Relaxed structures: Mn3Si

In Mn3Si, one Si atom in 8 was replaced by Na or Rh. All runs used one cell of 32 atoms, in which the atoms and the lattice relaxed.

Na substituting for Si in Mn3Si (Fm-3m), 1 in 8, spin-polarized, relaxed in r2SCAN:
{"group": "Fm-3m", "cell": {"a": 11.888}, "sites": [["Mn", "8c", 0.25, 0.25, 0.25], ["Mn", "24e", 0, 0, 0.24], ["Mn", "32f", 0.1308, 0.1308, 0.1308], ["Mn", "32f", 0.1315, 0.1315, 0.3685], ["Na", "4b", 0, 0, 0.5], ["Si", "4a", 0, 0, 0], ["Si", "24d", 0, 0.25, 0.25]]}

Na substituting for Si in Mn3Si (Fm-3m), 1 in 8, spin-polarized, relaxed in PBEsol (doubtful):
{"group": "Fm-3m", "cell": {"a": 11.191}, "sites": [["Mn", "8c", 0.25, 0.25, 0.25], ["Mn", "24e", 0, 0, 0.2508], ["Mn", "32f", 0.1237, 0.1237, 0.1237], ["Mn", "32f", 0.1283, 0.1283, 0.3717], ["Na", "4b", 0, 0, 0.5], ["Si", "4a", 0, 0, 0], ["Si", "24d", 0, 0.25, 0.25]]}

Rh substituting for Si in Mn3Si (Fm-3m), 1 in 8, spin-polarized, relaxed in r2SCAN:
{"group": "Fm-3m", "cell": {"a": 11.649}, "sites": [["Mn", "8c", 0.25, 0.25, 0.25], ["Mn", "24e", 0, 0, 0.2481], ["Mn", "32f", 0.1253, 0.1253, 0.1253], ["Mn", "32f", 0.1262, 0.1262, 0.3738], ["Rh", "4b", 0, 0, 0.5], ["Si", "4a", 0, 0, 0], ["Si", "24d", 0, 0.25, 0.25]]}

Rh substituting for Si in Mn3Si (Fm-3m), 1 in 8, spin-polarized, relaxed in PBEsol (doubtful):
{"group": "Fm-3m", "cell": {"a": 11.15}, "sites": [["Mn", "8c", 0.25, 0.25, 0.25], ["Mn", "24e", 0, 0, 0.2551], ["Mn", "32f", 0.1237, 0.1237, 0.1237], ["Mn", "32f", 0.1287, 0.1287, 0.3713], ["Rh", "4b", 0, 0, 0.5], ["Si", "4a", 0, 0, 0], ["Si", "24d", 0, 0.25, 0.25]]}
